Relaxed structures: CSi7

One point defect at a time was put into CSi7: Si vacancy (site 3 of 5); C vacancy; Si-on-C antisite. The perfect cell has 32 atoms. Its lattice was held, and the atoms relaxed.

A neutral Si vacancy (site 3 of 5) in CSi7 (Amm2), 32-atom cell, relaxed in PBEsol (VASP):
{"group": "Imm2", "cell": {"a": 7.359, "b": 14.524, "c": 10.362}, "sites": [["C", "4d", 0, 0.1611, 0.278], ["C", "4d", 0, 0.3812, 0.2487], ["Si", "2a", 0, 0, 0.6196], ["Si", "2b", 0, 0.5, 0.1433], ["Si", "2b", 0, 0.5, 0.613], ["Si", "4c", 0.2184, 0, 0.0011], ["Si", "4c", 0.2498, 0.5, 0.992], ["Si", "4d", 0, 0.1246, 0.7526], ["Si", "4d", 0, 0.2478, 0.6166], ["Si", "4d", 0, 0.2575, 0.1576], ["Si", "4d", 0, 0.3741, 0.7486], ["Si", "8e", 0.2178, 0.1302, 0.3593], ["Si", "8e", 0.2186, 0.379, 0.3607], ["Si", "8e", 0.2386, 0.2465, 0.0016]]}

A neutral C vacancy in CSi7 (Amm2), 32-atom cell, relaxed in PBEsol (VASP):
{"group": "Imm2", "cell": {"a": 7.359, "b": 14.524, "c": 10.362}, "sites": [["C", "2b", 0, 0.5, 0.2561], ["C", "4d", 0, 0.2605, 0.2529], ["Si", "2a", 0, 0, 0.7523], ["Si", "2b", 0, 0.5, 0.7631], ["Si", "4c", 0.1969, 0, 0.3454], ["Si", "4c", 0.2246, 0.5, 0.3662], ["Si", "4d", 0, 0.1239, 0.6166], ["Si", "4d", 0, 0.142, 0.1565], ["Si", "4d", 0, 0.2475, 0.7531], ["Si", "4d", 0, 0.376, 0.6265], ["Si", "4d", 0, 0.3797, 0.1496], ["Si", "8e", 0.2202, 0.2518, 0.3623], ["Si", "8e", 0.2433, 0.1266, 0.0053], ["Si", "8e", 0.2447, 0.3793, 0.9934]]}

A neutral Si-on-C antisite in CSi7 (Amm2), 32-atom cell, relaxed in PBEsol (VASP):
{"group": "Imm2", "cell": {"a": 7.359, "b": 14.524, "c": 10.362}, "sites": [["C", "2a", 0, 0, 0.2531], ["C", "4d", 0, 0.2469, 0.2481], ["Si", "2a", 0, 0, 0.7528], ["Si", "2b", 0, 0.5, 0.2454], ["Si", "2b", 0, 0.5, 0.7562], ["Si", "4c", 0.2208, 0, 0.3628], ["Si", "4c", 0.2491, 0, 0.8809], ["Si", "4d", 0, 0.1255, 0.1528], ["Si", "4d", 0, 0.1265, 0.6256], ["Si", "4d", 0, 0.2512, 0.7558], ["Si", "4d", 0, 0.355, 0.1293], ["Si", "4d", 0, 0.3758, 0.625], ["Si", "8e", 0.2174, 0.2516, 0.3581], ["Si", "8e", 0.2439, 0.1293, 0.0056], ["Si", "8e", 0.2454, 0.1284, 0.4943]]}
